Relaxed structures: TiNiSi2

In TiNiSi2, every Ti atom was replaced by Zr, Mo or Hf. Each began in the structure of TiNiSi2, and the atoms and the lattice relaxed within its symmetry.

TiNiSi2 (P4/nmm), relaxed in LDA (VASP):
{"group": "P4/nmm", "origin": 2, "cell": {"a": 3.543, "c": 8.133}, "sites": [["Ni", "2a", 0.25, 0.75, 0], ["Si", "2b", 0.25, 0.75, 0.5], ["Si", "2c", 0.25, 0.25, 0.1785], ["Ti", "2c", 0.25, 0.25, 0.7397]]}

TiNiSi2 (P4/nmm), relaxed in r2SCAN+SOC (our DFT code):
{"group": "P4/nmm", "origin": 2, "cell": {"a": 3.575, "c": 8.282}, "sites": [["Ni", "2a", 0.25, 0.75, 0], ["Si", "2b", 0.25, 0.75, 0.5], ["Si", "2c", 0.25, 0.25, 0.1751], ["Ti", "2c", 0.25, 0.25, 0.7382]]}

TiNiSi2 (P4/nmm), relaxed in r2SCAN-L (VASP):
{"group": "P4/nmm", "origin": 2, "cell": {"a": 3.576, "c": 8.352}, "sites": [["Ni", "2a", 0.25, 0.75, 0], ["Si", "2b", 0.25, 0.75, 0.5], ["Si", "2c", 0.25, 0.25, 0.1746], ["Ti", "2c", 0.25, 0.25, 0.7365]]}

TiNiSi2 (P4/nmm), relaxed in HSE06 (our DFT code):
{"group": "P4/nmm", "origin": 2, "cell": {"a": 3.569, "c": 8.234}, "sites": [["Ni", "2a", 0.25, 0.75, 0], ["Si", "2b", 0.25, 0.75, 0.5], ["Si", "2c", 0.25, 0.25, 0.1764], ["Ti", "2c", 0.25, 0.25, 0.7387]]}

ZrNiSi2 (P4/nmm), relaxed in LDA (VASP):
{"group": "P4/nmm", "origin": 2, "cell": {"a": 3.65, "c": 8.778}, "sites": [["Ni", "2a", 0.25, 0.75, 0], ["Si", "2b", 0.25, 0.75, 0.5], ["Si", "2c", 0.25, 0.25, 0.1548], ["Zr", "2c", 0.25, 0.25, 0.7404]]}

ZrNiSi2 (P4/nmm), relaxed in r2SCAN+SOC (our DFT code):
{"group": "P4/nmm", "origin": 2, "cell": {"a": 3.68, "c": 8.975}, "sites": [["Ni", "2a", 0.25, 0.75, 0], ["Si", "2b", 0.25, 0.75, 0.5], ["Si", "2c", 0.25, 0.25, 0.1505], ["Zr", "2c", 0.25, 0.25, 0.7382]]}

ZrNiSi2 (P4/nmm), relaxed in r2SCAN-L (VASP):
{"group": "P4/nmm", "origin": 2, "cell": {"a": 3.679, "c": 9.019}, "sites": [["Ni", "2a", 0.25, 0.75, 0], ["Si", "2b", 0.25, 0.75, 0.5], ["Si", "2c", 0.25, 0.25, 0.1517], ["Zr", "2c", 0.25, 0.25, 0.7369]]}

ZrNiSi2 (P4/nmm), relaxed in HSE06 (our DFT code):
{"group": "P4/nmm", "origin": 2, "cell": {"a": 3.683, "c": 8.877}, "sites": [["Ni", "2a", 0.25, 0.75, 0], ["Si", "2b", 0.25, 0.75, 0.5], ["Si", "2c", 0.25, 0.25, 0.1514], ["Zr", "2c", 0.25, 0.25, 0.7396]]}

MoNiSi2 (P4/nmm), relaxed in LDA (VASP):
{"group": "P4/nmm", "origin": 2, "cell": {"a": 3.458, "c": 8.444}, "sites": [["Mo", "2c", 0.25, 0.25, 0.7188], ["Ni", "2a", 0.25, 0.75, 0], ["Si", "2b", 0.25, 0.75, 0.5], ["Si", "2c", 0.25, 0.25, 0.1729]]}

MoNiSi2 (P4/nmm), relaxed in r2SCAN+SOC (our DFT code):
{"group": "P4/nmm", "origin": 2, "cell": {"a": 3.481, "c": 8.536}, "sites": [["Mo", "2c", 0.25, 0.25, 0.7173], ["Ni", "2a", 0.25, 0.75, 0], ["Si", "2b", 0.25, 0.75, 0.5], ["Si", "2c", 0.25, 0.25, 0.1723]]}

MoNiSi2 (P4/nmm), relaxed in r2SCAN-L (VASP):
{"group": "P4/nmm", "origin": 2, "cell": {"a": 3.487, "c": 8.6}, "sites": [["Mo", "2c", 0.25, 0.25, 0.7167], ["Ni", "2a", 0.25, 0.75, 0], ["Si", "2b", 0.25, 0.75, 0.5], ["Si", "2c", 0.25, 0.25, 0.1725]]}

MoNiSi2 (P4/nmm), relaxed in HSE06 (our DFT code):
{"group": "P4/nmm", "origin": 2, "cell": {"a": 3.47, "c": 8.496}, "sites": [["Mo", "2c", 0.25, 0.25, 0.7169], ["Ni", "2a", 0.25, 0.75, 0], ["Si", "2b", 0.25, 0.75, 0.5], ["Si", "2c", 0.25, 0.25, 0.1721]]}

HfNiSi2 (P4/nmm), relaxed in LDA (VASP):
{"group": "P4/nmm", "origin": 2, "cell": {"a": 3.645, "c": 8.575}, "sites": [["Hf", "2c", 0.25, 0.25, 0.742], ["Ni", "2a", 0.25, 0.75, 0], ["Si", "2b", 0.25, 0.75, 0.5], ["Si", "2c", 0.25, 0.25, 0.1595]]}

HfNiSi2 (P4/nmm), relaxed in r2SCAN+SOC (our DFT code):
{"group": "P4/nmm", "origin": 2, "cell": {"a": 3.67, "c": 8.757}, "sites": [["Hf", "2c", 0.25, 0.25, 0.7395], ["Ni", "2a", 0.25, 0.75, 0], ["Si", "2b", 0.25, 0.75, 0.5], ["Si", "2c", 0.25, 0.25, 0.1557]]}

HfNiSi2 (P4/nmm), relaxed in r2SCAN-L (VASP):
{"group": "P4/nmm", "origin": 2, "cell": {"a": 3.673, "c": 8.796}, "sites": [["Hf", "2c", 0.25, 0.25, 0.7386], ["Ni", "2a", 0.25, 0.75, 0], ["Si", "2b", 0.25, 0.75, 0.5], ["Si", "2c", 0.25, 0.25, 0.1564]]}

ZrNiSi2 (P4/nmm), held on the lattice of TiNiSi2, relaxed in r2SCAN (our DFT code):
{"group": "P4/nmm", "origin": 2, "cell": {"a": 3.575, "c": 8.281}, "sites": [["Ni", "2a", 0.25, 0.75, 0], ["Si", "2b", 0.25, 0.75, 0.5], ["Si", "2c", 0.25, 0.25, 0.167], ["Zr", "2c", 0.25, 0.25, 0.7427]]}

ZrNiSi2 (P4/nmm), held on the lattice of TiNiSi2, relaxed in PBEsol (our DFT code):
{"group": "P4/nmm", "origin": 2, "cell": {"a": 3.565, "c": 8.187}, "sites": [["Ni", "2a", 0.25, 0.75, 0], ["Si", "2b", 0.25, 0.75, 0.5], ["Si", "2c", 0.25, 0.25, 0.1723], ["Zr", "2c", 0.25, 0.25, 0.7437]]}

ZrNiSi2 (P4/nmm), held on the lattice of TiNiSi2, relaxed in LDA (VASP):
{"group": "P4/nmm", "origin": 2, "cell": {"a": 3.543, "c": 8.134}, "sites": [["Ni", "2a", 0.25, 0.75, 0], ["Si", "2b", 0.25, 0.75, 0.5], ["Si", "2c", 0.25, 0.25, 0.1717], ["Zr", "2c", 0.25, 0.25, 0.7441]]}

ZrNiSi2 (P4/nmm), held on the lattice of TiNiSi2, relaxed in r2SCAN+SOC (our DFT code):
{"group": "P4/nmm", "origin": 2, "cell": {"a": 3.575, "c": 8.282}, "sites": [["Ni", "2a", 0.25, 0.75, 0], ["Si", "2b", 0.25, 0.75, 0.5], ["Si", "2c", 0.25, 0.25, 0.1671], ["Zr", "2c", 0.25, 0.25, 0.7427]]}

ZrNiSi2 (P4/nmm), held on the lattice of TiNiSi2, relaxed in r2SCAN-L (VASP):
{"group": "P4/nmm", "origin": 2, "cell": {"a": 3.576, "c": 8.351}, "sites": [["Ni", "2a", 0.25, 0.75, 0], ["Si", "2b", 0.25, 0.75, 0.5], ["Si", "2c", 0.25, 0.25, 0.1663], ["Zr", "2c", 0.25, 0.25, 0.7413]]}

ZrNiSi2 (P4/nmm), held on the lattice of TiNiSi2, relaxed in HSE06 (our DFT code):
{"group": "P4/nmm", "origin": 2, "cell": {"a": 3.568, "c": 8.236}, "sites": [["Ni", "2a", 0.25, 0.75, 0], ["Si", "2b", 0.25, 0.75, 0.5], ["Si", "2c", 0.25, 0.25, 0.1686], ["Zr", "2c", 0.25, 0.25, 0.7433]]}
